Na4NCl (P-6m2)

The starting structure is that of Na2S (P6_3/mmc), with S replaced by equal parts of N and Cl in one ordered arrangement.

How was it computed?
PBE: plane-wave DFT (GPAW), gave the structure
PBE0: hybrid DFT (VASP), at the PBE geometry

Computing times, on virtual CPUs of a shared server
Method | k-points | One run
PBE (GPAW) | 7×7×3 | 1.9 min on 2 CPUs
TPSS (Quantum ESPRESSO) | 7×7×3 | not given
PBE0 (VASP) | 4×4×2 | not given
One run is the wall time to compute the 6-atom cell from scratch, at fixed geometry with those k-points, plus any analysis of its bands, orbitals and charges, which differs between methods.

A machine-learned potential finds that this structure, once disturbed, distorts and gains at least 148 meV per atom.

Where are the atoms?
The crystal is hexagonal (P-6m2). Its primitive cell in fractional coordinates:
a, b, c = 4.346, 4.346, 8.013 Å; α, β, γ = 90°, 90°, 120°
N 0 0 0
Na 0 0 0.5
Na 0.3333 0.6667 0
Na 0.6667 0.3333 0.1729
Na 0.6667 0.3333 0.8271
Cl 0.3333 0.6667 0.5

What does the calculation predict?
Property | PBE | PBE0
Band gap (eV) | 0.00 | 0.53
Formation energy (eV/atom) | −0.237 | n/a
Volume per atom (Å³) | 21.84 | n/a
Highest TO phonon at Γ (cm⁻¹) | 309 | n/a

It has no band gap in PBE. Local-orbital WC in the program SIESTA has no result, as it relaxes the parent to another structure. Local-orbital LDA in the program CP2K has no result, as it relaxes the parent to another structure.

What is known of its stability?
At 0 K, PBE finds it unstable, with imaginary vibration at the zone centre (down to 132i cm⁻¹).